Trigonal Ir5Rh2Co7 from first principles

The starting structure is that of Ir (P6_3/mmc), with 1/2 of the Ir replaced by Co and 1/7 of the Ir replaced by Rh in one ordered arrangement.

VASP relaxed the cell in r2SCAN, with PBE PAW potentials (Co, Rh_pv, Ir), a 450 eV cutoff, Gaussian smearing of 0.1 eV. That geometry also served for TPSS (VASP). A copy was also relaxed with PBEsol (VASP) and the machine-learned potential MACE-MPA-0.

Computing times, on virtual CPUs of a shared Intel Xeon server
Method | k-points | One run
r2SCAN (VASP) | 14×14×1 | not given
r2SCAN (GPAW) | 14×14×1 | 44 min on 8 CPUs
PBEsol (VASP) | 14×14×1 | not given
r2SCAN+SOC (VASP) | 14×14×1 | not given
TPSS (VASP) | 14×14×1 | not given
MACE-MPA-0 | n/a | under 1 s on 1 CPU
PBEsol+DMFT (w2dynamics) | 14×14×1 | not given
One run is the wall time to compute the 14-atom cell from scratch, at fixed geometry with those k-points, plus any analysis of its bands, orbitals and charges, which differs between methods. DMFT's k-points and times are for primitive cells, which can have fewer atoms, and one run covers its bands and all the iterations of its loop.

r2SCAN tends to overstate a metal's moments. The density of states is a broadened average over interpolated bands, and can be 20% or more from the value at the Fermi level itself. The spins were started parallel, and another order may lie lower. The k-mesh alone can make changes of about 3% in the density of states, so its trend here is hardly resolved.

The crystal is trigonal, P3m1 (No. 156), with a = 2.661 Å, c = 29.200 Å. Its sites are Co 1a (0, 0, 0.1867), 1b (1/3, 2/3, 0.3957), 1a (0, 0, 0.3309), 1a (0, 0, 0.4606), 1a (0, 0, 0.6048), 1b (1/3, 2/3, 0.8114), 1a (0, 0, 0.7475); Rh 1b (1/3, 2/3, 0.6754), 1a (0, 0, 0.8826); Ir 1b (1/3, 2/3, 0.1156), 1a (0, 0, 0.0371), 1b (1/3, 2/3, 0.2582), 1b (1/3, 2/3, 0.5333), 1b (1/3, 2/3, 0.9602).

Property | r2SCAN | PBEsol | MACE-MPA-0 | TPSS
Formation energy (eV/atom) | 0.044 | 0.082 | 0.053 | n/a
Bulk modulus (GPa) | n/a | n/a | 275 | n/a
Density of states within 0.4 eV of E_F (states/eV per atom) | 0.94 | 1.21 | n/a | 1.16

MS1 in the program VASP has no result, as it failed a test of convergence.

At 0 K, MACE-MPA-0 finds no imaginary vibration at the zone centre. In r2SCAN it is unstable against its elements.